Relaxed structures: Ga5N4P

Biaxial strain was applied to Ga5N4P in the (001) plane. Positive strain is tensile. Indices refer to the conventional cell of the ordered crystal (I-4m2). The atoms and the rest of the lattice relaxed, so that the only stress is the imposed one.

Ga5N4P (I-4m2), relaxed in SG4 (VASP):
{"group": "I-4m2", "cell": {"a": 3.318, "c": 23.207}, "sites": [["Ga", "2b", 0, 0, 0.5], ["Ga", "4e", 0, 0, 0.0916], ["Ga", "4e", 0, 0, 0.3157], ["N", "4f", 0, 0.5, 0.1374], ["N", "4f", 0, 0.5, 0.5459], ["P", "2d", 0, 0.5, 0.75]]}

Ga5N4P (I-4m2), -0.5% biaxial strain in the (001) plane, relaxed in r2SCAN (VASP):
{"group": "I-4m2", "cell": {"a": 3.318, "c": 23.374}, "sites": [["Ga", "2b", 0, 0, 0.5], ["Ga", "4e", 0, 0, 0.0919], ["Ga", "4e", 0, 0, 0.315], ["N", "4f", 0, 0.5, 0.1378], ["N", "4f", 0, 0.5, 0.546], ["P", "2d", 0, 0.5, 0.75]]}

Ga5N4P (I-4m2), -0.5% biaxial strain in the (001) plane, relaxed in PBEsol (VASP):
{"group": "I-4m2", "cell": {"a": 3.306, "c": 23.396}, "sites": [["Ga", "2b", 0, 0, 0.5], ["Ga", "4e", 0, 0, 0.0918], ["Ga", "4e", 0, 0, 0.3155], ["N", "4f", 0, 0.5, 0.1377], ["N", "4f", 0, 0.5, 0.5459], ["P", "2d", 0, 0.5, 0.75]]}

Ga5N4P (I-4m2), -0.5% biaxial strain in the (001) plane, relaxed in SG4 (VASP):
{"group": "I-4m2", "cell": {"a": 3.302, "c": 23.356}, "sites": [["Ga", "2b", 0, 0, 0.5], ["Ga", "4e", 0, 0, 0.0917], ["Ga", "4e", 0, 0, 0.3157], ["N", "4f", 0, 0.5, 0.1376], ["N", "4f", 0, 0.5, 0.5459], ["P", "2d", 0, 0.5, 0.75]]}

Ga5N4P (I-4m2), +0.5% biaxial strain in the (001) plane, relaxed in r2SCAN (VASP):
{"group": "I-4m2", "cell": {"a": 3.351, "c": 23.111}, "sites": [["Ga", "2b", 0, 0, 0.5], ["Ga", "4e", 0, 0, 0.0917], ["Ga", "4e", 0, 0, 0.3153], ["N", "4f", 0, 0.5, 0.1375], ["N", "4f", 0, 0.5, 0.5459], ["P", "2d", 0, 0.5, 0.75]]}

Ga5N4P (I-4m2), +0.5% biaxial strain in the (001) plane, relaxed in PBEsol (VASP):
{"group": "I-4m2", "cell": {"a": 3.34, "c": 23.116}, "sites": [["Ga", "2b", 0, 0, 0.5], ["Ga", "4e", 0, 0, 0.0916], ["Ga", "4e", 0, 0, 0.3156], ["N", "4f", 0, 0.5, 0.1374], ["N", "4f", 0, 0.5, 0.5458], ["P", "2d", 0, 0.5, 0.75]]}

Ga5N4P (I-4m2), +0.5% biaxial strain in the (001) plane, relaxed in SG4 (VASP):
{"group": "I-4m2", "cell": {"a": 3.335, "c": 23.063}, "sites": [["Ga", "2b", 0, 0, 0.5], ["Ga", "4e", 0, 0, 0.0915], ["Ga", "4e", 0, 0, 0.3158], ["N", "4f", 0, 0.5, 0.1373], ["N", "4f", 0, 0.5, 0.5458], ["P", "2d", 0, 0.5, 0.75]]}

Ga5N4P (I-4m2), +1% biaxial strain in the (001) plane, relaxed in r2SCAN (VASP):
{"group": "I-4m2", "cell": {"a": 3.368, "c": 22.973}, "sites": [["Ga", "2b", 0, 0, 0.5], ["Ga", "4e", 0, 0, 0.0916], ["Ga", "4e", 0, 0, 0.3154], ["N", "4f", 0, 0.5, 0.1373], ["N", "4f", 0, 0.5, 0.5458], ["P", "2d", 0, 0.5, 0.75]]}

Ga5N4P (I-4m2), +1% biaxial strain in the (001) plane, relaxed in PBEsol (VASP):
{"group": "I-4m2", "cell": {"a": 3.356, "c": 22.979}, "sites": [["Ga", "2b", 0, 0, 0.5], ["Ga", "4e", 0, 0, 0.0915], ["Ga", "4e", 0, 0, 0.3157], ["N", "4f", 0, 0.5, 0.1372], ["N", "4f", 0, 0.5, 0.5458], ["P", "2d", 0, 0.5, 0.75]]}

Ga5N4P (I-4m2), +1% biaxial strain in the (001) plane, relaxed in SG4 (VASP):
{"group": "I-4m2", "cell": {"a": 3.351, "c": 22.92}, "sites": [["Ga", "2b", 0, 0, 0.5], ["Ga", "4e", 0, 0, 0.0914], ["Ga", "4e", 0, 0, 0.3159], ["N", "4f", 0, 0.5, 0.1371], ["N", "4f", 0, 0.5, 0.5458], ["P", "2d", 0, 0.5, 0.75]]}

Ga5N4P (I-4m2), +1% biaxial strain in the (001) plane, other dimensions held, relaxed in r2SCAN (VASP):
{"group": "I-4m2", "cell": {"a": 3.368, "c": 23.243}, "sites": [["Ga", "2b", 0, 0, 0.5], ["Ga", "4e", 0, 0, 0.0917], ["Ga", "4e", 0, 0, 0.3152], ["N", "4f", 0, 0.5, 0.1375], ["N", "4f", 0, 0.5, 0.5459], ["P", "2d", 0, 0.5, 0.75]]}

Ga5N4P (I-4m2), +1% biaxial strain in the (001) plane, other dimensions held, relaxed in PBEsol (VASP):
{"group": "I-4m2", "cell": {"a": 3.356, "c": 23.256}, "sites": [["Ga", "2b", 0, 0, 0.5], ["Ga", "4e", 0, 0, 0.0916], ["Ga", "4e", 0, 0, 0.3155], ["N", "4f", 0, 0.5, 0.1374], ["N", "4f", 0, 0.5, 0.5459], ["P", "2d", 0, 0.5, 0.75]]}

Ga5N4P (I-4m2), +1% biaxial strain in the (001) plane, other dimensions held, relaxed in SG4 (VASP):
{"group": "I-4m2", "cell": {"a": 3.351, "c": 23.211}, "sites": [["Ga", "2b", 0, 0, 0.5], ["Ga", "4e", 0, 0, 0.0915], ["Ga", "4e", 0, 0, 0.3157], ["N", "4f", 0, 0.5, 0.1373], ["N", "4f", 0, 0.5, 0.5458], ["P", "2d", 0, 0.5, 0.75]]}
